Relaxed structures: NbMo3Se4Te4

The amount of Fe in NbMo3Se4Te4 was varied, by putting it in place of one Mo atom (next to 6 Te) in cells of 48 and 24 atoms. In each cell the atoms and the lattice relaxed.

NbMo3Se4Te4 (P3m1), relaxed in rVV10:
{"group": "P3m1", "cell": {"a": 3.511, "c": 27.237}, "sites": [["Mo", "1a", 0, 0, 0.6284], ["Mo", "1b", "1/3", "2/3", 0.3788], ["Mo", "1b", "1/3", "2/3", 0.862], ["Nb", "1a", 0, 0, 0.1315], ["Se", "1a", 0, 0, 0.8027], ["Se", "1b", "1/3", "2/3", 0.1921], ["Se", "1b", "1/3", "2/3", 0.5682], ["Se", "1b", "1/3", "2/3", 0.6885], ["Te", "1a", 0, 0, 0.3106], ["Te", "1a", 0, 0, 0.447], ["Te", "1a", 0, 0, 0.9308], ["Te", "1b", "1/3", "2/3", 0.0593]]}

Fe substituting for Mo (next to 6 Te) in NbMo3Se4Te4 (P3m1), 8.33% Fe, spin-polarized, relaxed in rVV10:
{"group": "P3m1", "cell": {"a": 7.023, "c": 27.133}, "sites": [["Fe", "1a", 0, 0, 0.3783], ["Mo", "1a", 0, 0, 0.8623], ["Mo", "1b", "1/3", "2/3", 0.6274], ["Mo", "3d", 0.0096, 0.5048, 0.3783], ["Mo", "3d", 0.3333, 0.1667, 0.6276], ["Mo", "3d", 0.5001, 0.0002, 0.8623], ["Nb", "1b", "1/3", "2/3", 0.132], ["Nb", "3d", 0.3466, 0.1733, 0.1327], ["Se", "1a", 0, 0, 0.1907], ["Se", "1a", 0, 0, 0.5674], ["Se", "1a", 0, 0, 0.6881], ["Se", "1b", "1/3", "2/3", 0.8028], ["Se", "3d", 0.0004, 0.5002, 0.688], ["Se", "3d", 0.0029, 0.5015, 0.1942], ["Se", "3d", 0.3334, 0.1667, 0.8028], ["Se", "3d", 0.5004, 0.0008, 0.5672], ["Te", "1a", 0, 0, 0.0627], ["Te", "1b", "1/3", "2/3", 0.3079], ["Te", "1b", "1/3", "2/3", 0.4486], ["Te", "1b", "1/3", "2/3", 0.9313], ["Te", "3d", 0.3244, 0.1622, 0.3121], ["Te", "3d", 0.3248, 0.1624, 0.4443], ["Te", "3d", 0.3331, 0.1665, 0.9315], ["Te", "3d", 0.5002, 0.0003, 0.0593]]}
